Relaxed structures: FeGa2

In FeGa2, every Fe atom was replaced by Ru or Os. Each began in the structure of FeGa2, and the atoms and the lattice relaxed within its symmetry.

FeGa2 (Fddd), relaxed in PBEsol (GPAW) (doubtful: two programs disagree under PBEsol):
{"group": "Fddd", "origin": 2, "cell": {"a": 4.646, "b": 7.933, "c": 8.437}, "sites": [["Fe", "8b", 0.125, 0.125, 0.625], ["Ga", "16f", 0.125, 0.2995, 0.125]]}

RuGa2 (Fddd), held on the lattice of FeGa2, relaxed in HSE06 (VASP) (doubtful: two programs disagree under PBEsol):
{"group": "Fddd", "origin": 2, "cell": {"a": 4.609, "b": 7.924, "c": 8.384}, "sites": [["Ga", "16f", 0.125, 0.2937, 0.125], ["Ru", "8b", 0.125, 0.125, 0.625]]}

RuGa2 (Fddd), held on the lattice of FeGa2, relaxed in PBEsol (GPAW) (doubtful: two programs disagree under PBEsol):
{"group": "Fddd", "origin": 2, "cell": {"a": 4.646, "b": 7.933, "c": 8.437}, "sites": [["Ga", "16f", 0.125, 0.2941, 0.125], ["Ru", "8b", 0.125, 0.125, 0.625]]}

RuGa2 (Fddd), held on the lattice of FeGa2, relaxed in r2SCAN (VASP) (doubtful: two programs disagree under PBEsol):
{"group": "Fddd", "origin": 2, "cell": {"a": 4.61, "b": 7.927, "c": 8.407}, "sites": [["Ga", "16f", 0.125, 0.293, 0.125], ["Ru", "8b", 0.125, 0.125, 0.625]]}
